Relaxed structures: CrRh4CuGa2

Hydrostatic pressure was applied to CrRh4CuGa2. The atoms and the lattice relaxed at each pressure.

CrRh4CuGa2 (P4/mmm), spin-polarized, relaxed in r2SCAN+rVV10:
{"group": "P4/mmm", "cell": {"a": 4.189, "c": 5.988}, "sites": [["Cr", "1a", 0, 0, 0], ["Cu", "1d", 0.5, 0.5, 0.5], ["Ga", "1b", 0, 0, 0.5], ["Ga", "1c", 0.5, 0.5, 0], ["Rh", "4i", 0, 0.5, 0.2495]]}

CrRh4CuGa2 (P4/mmm), spin-polarized, relaxed in HSE06:
{"group": "P4/mmm", "cell": {"a": 4.214, "c": 5.988}, "sites": [["Cr", "1a", 0, 0, 0], ["Cu", "1d", 0.5, 0.5, 0.5], ["Ga", "1b", 0, 0, 0.5], ["Ga", "1c", 0.5, 0.5, 0], ["Rh", "4i", 0, 0.5, 0.2482]]}

CrRh4CuGa2 (P4/mmm), at 2.5 GPa, spin-polarized, relaxed in r2SCAN:
{"group": "P4/mmm", "cell": {"a": 4.188, "c": 5.984}, "sites": [["Cr", "1a", 0, 0, 0], ["Cu", "1d", 0.5, 0.5, 0.5], ["Ga", "1b", 0, 0, 0.5], ["Ga", "1c", 0.5, 0.5, 0], ["Rh", "4i", 0, 0.5, 0.2495]]}

CrRh4CuGa2 (P4/mmm), at 2.5 GPa, spin-polarized, relaxed in PBEsol:
{"group": "P4/mmm", "cell": {"a": 4.159, "c": 5.981}, "sites": [["Cr", "1a", 0, 0, 0], ["Cu", "1d", 0.5, 0.5, 0.5], ["Ga", "1b", 0, 0, 0.5], ["Ga", "1c", 0.5, 0.5, 0], ["Rh", "4i", 0, 0.5, 0.2488]]}

CrRh4CuGa2 (P4/mmm), at 2.5 GPa, spin-polarized, relaxed in HSE06:
{"group": "P4/mmm", "cell": {"a": 4.198, "c": 5.963}, "sites": [["Cr", "1a", 0, 0, 0], ["Cu", "1d", 0.5, 0.5, 0.5], ["Ga", "1b", 0, 0, 0.5], ["Ga", "1c", 0.5, 0.5, 0], ["Rh", "4i", 0, 0.5, 0.2484]]}

CrRh4CuGa2 (P4/mmm), at 5 GPa, spin-polarized, relaxed in r2SCAN:
{"group": "P4/mmm", "cell": {"a": 4.173, "c": 5.963}, "sites": [["Cr", "1a", 0, 0, 0], ["Cu", "1d", 0.5, 0.5, 0.5], ["Ga", "1b", 0, 0, 0.5], ["Ga", "1c", 0.5, 0.5, 0], ["Rh", "4i", 0, 0.5, 0.2496]]}

CrRh4CuGa2 (P4/mmm), at 5 GPa, spin-polarized, relaxed in PBEsol:
{"group": "P4/mmm", "cell": {"a": 4.144, "c": 5.96}, "sites": [["Cr", "1a", 0, 0, 0], ["Cu", "1d", 0.5, 0.5, 0.5], ["Ga", "1b", 0, 0, 0.5], ["Ga", "1c", 0.5, 0.5, 0], ["Rh", "4i", 0, 0.5, 0.2489]]}

CrRh4CuGa2 (P4/mmm), at 5 GPa, spin-polarized, relaxed in HSE06:
{"group": "P4/mmm", "cell": {"a": 4.183, "c": 5.941}, "sites": [["Cr", "1a", 0, 0, 0], ["Cu", "1d", 0.5, 0.5, 0.5], ["Ga", "1b", 0, 0, 0.5], ["Ga", "1c", 0.5, 0.5, 0], ["Rh", "4i", 0, 0.5, 0.2485]]}

CrRh4CuGa2 (P4/mmm), at 7.5 GPa, spin-polarized, relaxed in r2SCAN:
{"group": "P4/mmm", "cell": {"a": 4.159, "c": 5.942}, "sites": [["Cr", "1a", 0, 0, 0], ["Cu", "1d", 0.5, 0.5, 0.5], ["Ga", "1b", 0, 0, 0.5], ["Ga", "1c", 0.5, 0.5, 0], ["Rh", "4i", 0, 0.5, 0.2496]]}

CrRh4CuGa2 (P4/mmm), at 7.5 GPa, spin-polarized, relaxed in PBEsol:
{"group": "P4/mmm", "cell": {"a": 4.131, "c": 5.94}, "sites": [["Cr", "1a", 0, 0, 0], ["Cu", "1d", 0.5, 0.5, 0.5], ["Ga", "1b", 0, 0, 0.5], ["Ga", "1c", 0.5, 0.5, 0], ["Rh", "4i", 0, 0.5, 0.249]]}

CrRh4CuGa2 (P4/mmm), at 7.5 GPa, spin-polarized, relaxed in HSE06:
{"group": "P4/mmm", "cell": {"a": 4.168, "c": 5.92}, "sites": [["Cr", "1a", 0, 0, 0], ["Cu", "1d", 0.5, 0.5, 0.5], ["Ga", "1b", 0, 0, 0.5], ["Ga", "1c", 0.5, 0.5, 0], ["Rh", "4i", 0, 0.5, 0.2487]]}

CrRh4CuGa2 (P4/mmm), at 10 GPa, spin-polarized, relaxed in r2SCAN:
{"group": "P4/mmm", "cell": {"a": 4.146, "c": 5.922}, "sites": [["Cr", "1a", 0, 0, 0], ["Cu", "1d", 0.5, 0.5, 0.5], ["Ga", "1b", 0, 0, 0.5], ["Ga", "1c", 0.5, 0.5, 0], ["Rh", "4i", 0, 0.5, 0.2497]]}

CrRh4CuGa2 (P4/mmm), at 10 GPa, spin-polarized, relaxed in PBEsol:
{"group": "P4/mmm", "cell": {"a": 4.118, "c": 5.921}, "sites": [["Cr", "1a", 0, 0, 0], ["Cu", "1d", 0.5, 0.5, 0.5], ["Ga", "1b", 0, 0, 0.5], ["Ga", "1c", 0.5, 0.5, 0], ["Rh", "4i", 0, 0.5, 0.2491]]}

CrRh4CuGa2 (P4/mmm), at 10 GPa, spin-polarized, relaxed in r2SCAN+rVV10:
{"group": "P4/mmm", "cell": {"a": 4.133, "c": 5.907}, "sites": [["Cr", "1a", 0, 0, 0], ["Cu", "1d", 0.5, 0.5, 0.5], ["Ga", "1b", 0, 0, 0.5], ["Ga", "1c", 0.5, 0.5, 0], ["Rh", "4i", 0, 0.5, 0.2498]]}

CrRh4CuGa2 (P4/mmm), at 10 GPa, spin-polarized, relaxed in HSE06:
{"group": "P4/mmm", "cell": {"a": 4.154, "c": 5.9}, "sites": [["Cr", "1a", 0, 0, 0], ["Cu", "1d", 0.5, 0.5, 0.5], ["Ga", "1b", 0, 0, 0.5], ["Ga", "1c", 0.5, 0.5, 0], ["Rh", "4i", 0, 0.5, 0.2488]]}
